Crystal record: AgNaZnSiTe4 (I-4)

This crystal was built from AgCuZnSiTe4 (I-4) by replacing Cu by Na.

Method
Structure relaxed by PBEsol in the program VASP. Relaxed separately: the hybrid HSE06 (VASP), the machine-learned potential PET-MAD-S 1.6 and SCAN+rVV10 (VASP).

Computing times, on virtual CPUs of a shared Intel Xeon server
Method | k-points | One run
PBEsol (VASP) | 6×6×6 | 5.5 min on 1 CPU
SCAN+rVV10 (VASP) | 6×6×6 | 5.3 min on 16 CPUs
HSE06 (VASP) | 3×3×3 | 3.6 min on 16 CPUs
PET-MAD-S 1.6 | n/a | under 1 s on 1 CPU
One run is the wall time to compute the 8-atom cell from scratch, at fixed geometry with those k-points, plus any analysis of its bands, orbitals and charges, which differs between methods. Semilocal runs correct the energies, forces and stresses of HSE06 (VASP) for a coarse k-mesh, and a single run's time leaves them out.

Spin-orbit coupling is left out of the properties listed below, though the crystal holds Te. SCAN+rVV10 is the meta-GGA SCAN with nonlocal correlation for dispersion forces. SCAN+rVV10 typically makes a semiconductor's gap 0.8 eV too narrow. The HSE06 k-mesh is coarse, which can put its gap about 0.1 eV off.

Properties
Property | PBEsol | HSE06 | PET-MAD-S 1.6 | SCAN+rVV10
Band gap (eV) | 0.34 | 1.19 | n/a | 0.67
Formation energy (eV/atom) | −0.223 | −0.394 | −0.382 | −0.274
Volume per atom (Å³) | 30.74 | 31.72 | 31.36 | 30.69
Bulk modulus (GPa) | 37 | n/a | 37 | n/a
Shear modulus (GPa) | 9 | n/a | 12 | n/a
Debye temperature from elasticity (K) | 141 | n/a | 164 | n/a
Highest TO phonon at Γ (cm⁻¹) | 351 | n/a | 349 | n/a

In PBEsol the gap is indirect; the valence edge is mainly Te p.

Stability
At 0 K, PBEsol finds no imaginary vibration at the zone centre.

Structure
The crystal is tetragonal (I-4). Its primitive cell in extended XYZ format, in Å:
8
Lattice="-3.0011 3.0011 6.8261 3.0011 -3.0011 6.8261 3.0011 3.0011 -6.8261" pbc="T T T"
Si 0 3.001 3.413
Na 0 0 6.826
Zn 3.001 0 3.413
Ag 0 0 0
Te 1.633 -1.514 8.732
Te 1.487 1.369 -1.906
Te 1.369 4.515 1.906
Te 1.514 1.633 4.92

Na has 4 Te at 2.93 Å; Zn has 4 Te at 2.67 Å; Si has 4 Te at 2.54 Å.